Relaxed structures: MoGeSi

One point defect at a time was put into MoGeSi: Ge-on-Si antisite; O interstitial. The perfect cell has 27 atoms. Its lattice was held, and the atoms relaxed.

A neutral O interstitial in MoGeSi (I4mm), 27-atom cell, relaxed in PBEsol (VASP):
28
Lattice="-4.8679 4.8679 4.005 -4.8679 -4.8679 4.005 4.8679 4.8679 4.005" pbc="T T T"
Ge -0.085 0.006 2.615
Mo -1.664 1.823 3.896
Mo -4.856 -1.582 4.014
Mo -4.856 1.594 4.014
Mo 1.528 1.594 4.014
Mo -1.664 4.874 4.043
O -1.663 0.006 4.828
Si -3.308 -3.269 5.271
Si 3.204 3.222 5.262
Si -3.308 3.281 5.271
Si -0.019 3.281 5.271
Si -3.38 0.006 5.384
Ge -4.903 -1.623 6.646
Ge -4.903 1.635 6.646
Ge 1.575 1.635 6.647
Ge 1.626 4.874 6.62
Ge -1.664 1.765 6.719
Ge -1.664 4.874 6.67
Ge -1.664 7.983 6.719
Mo -3.259 0.006 7.948
Mo -0.069 0.006 7.949
Mo -6.532 3.057 7.901
Mo -3.34 3.286 8.019
Si -4.887 1.599 9.276
Si -1.664 1.658 9.267
Si -1.664 4.874 9.262
Si -4.814 4.874 9.39
Ge -3.293 3.245 10.652
